Bi3Sb2Se2 (C2/m)

Bi3Sb2Se2 was built from Bi3Sb2Te2 (C2/m) by replacing Te by Se.

The geometry is from r2SCAN (VASP, 450 eV cutoff) under symmetry constraints. Values from PBEsol (VASP), the machine-learned potential PET-OMAD-S and BEEF-vdW (VASP) follow a separate relaxation.

Computing times, on virtual CPUs of a shared Intel Xeon server
Method | k-points | One run
r2SCAN (VASP) | 9×9×6 | 2.8 min on 12 CPUs
PBEsol (VASP) | 9×9×6 | 3.2 min on 6 CPUs
BEEF-vdW (VASP) | 9×9×6 | 3.2 min on 8 CPUs
PET-OMAD-S | n/a | under 1 s on 1 CPU
One run is the wall time to compute the 7-atom cell from scratch, at fixed geometry with those k-points, plus any analysis of its bands, orbitals and charges, which differs between methods.

BEEF-vdW is a GGA with nonlocal correlation for dispersion forces, fitted with surface chemistry in mind. The density of states is a broadened average over interpolated bands, and can be 20% or more from the value at the Fermi level itself.

{"space_group": "C2/m (No. 12)", "abc_angstrom": [14.902, 4.332, 7.473], "angles": [90, 109.83, 90], "sites": [["Sb", "4i", 0.0879, 0, 0.4514], ["Se", "4i", 0.6361, 0, 0.0054], ["Bi", "2a", 0, 0, 0], ["Bi", "4i", 0.2947, 0, 0.3071]]}

At 0 K, PET-OMAD-S finds no imaginary vibration in a supercell of 56 atoms.

Formation energy (eV/atom): r2SCAN gives −0.113, PBEsol gives −0.090, PET-OMAD-S gives −0.112, BEEF-vdW gives −0.108
Volume per atom (Å³): r2SCAN gives 32.41, PBEsol gives 31.08, PET-OMAD-S gives 31.09, BEEF-vdW gives 33.95
Bulk modulus (GPa): PET-OMAD-S gives 44
Density of states at E_F (states/eV per atom): r2SCAN gives 0.27, PBEsol gives 0.31, BEEF-vdW gives 0.32

It has no band gap in r2SCAN.